Relaxed structures: BeTe

In BeTe, a fraction x of the Te atoms was replaced by O. Every composition used one cell of 8 atoms with 4 of these sites, and the atoms and the lattice relaxed.

BeTe (F-43m), relaxed in rMS-RPBEl (VASP):
{"group": "F-43m", "cell": {"a": 5.685}, "sites": [["Be", "4a", 0, 0, 0], ["Te", "4c", 0.25, 0.25, 0.25]]}

Be4Te3O (P-43m), relaxed in rMS-RPBEl (VASP):
{"group": "P-43m", "cell": {"a": 5.237}, "sites": [["Be", "4e", 0.2008, 0.2008, 0.7992], ["O", "1a", 0, 0, 0], ["Te", "3c", 0, 0.5, 0.5]]}

Be2TeO (P-4m2), relaxed in rMS-RPBEl (VASP):
{"group": "P-4m2", "cell": {"a": 3.456, "c": 4.615}, "sites": [["Be", "2g", 0, 0.5, 0.1472], ["O", "1a", 0, 0, 0], ["Te", "1c", 0.5, 0.5, 0.5]]}

Be4TeO3 (P-43m), unstable to distortion according to a learned potential, relaxed in rMS-RPBEl (VASP):
{"group": "P-43m", "cell": {"a": 4.405}, "sites": [["Be", "4e", 0.2131, 0.2131, 0.2131], ["O", "3d", 0, 0, 0.5], ["Te", "1b", 0.5, 0.5, 0.5]]}

BeO (F-43m), relaxed in rMS-RPBEl (VASP):
{"group": "F-43m", "cell": {"a": 3.84}, "sites": [["Be", "4a", 0, 0, 0], ["O", "4c", 0.25, 0.25, 0.25]]}
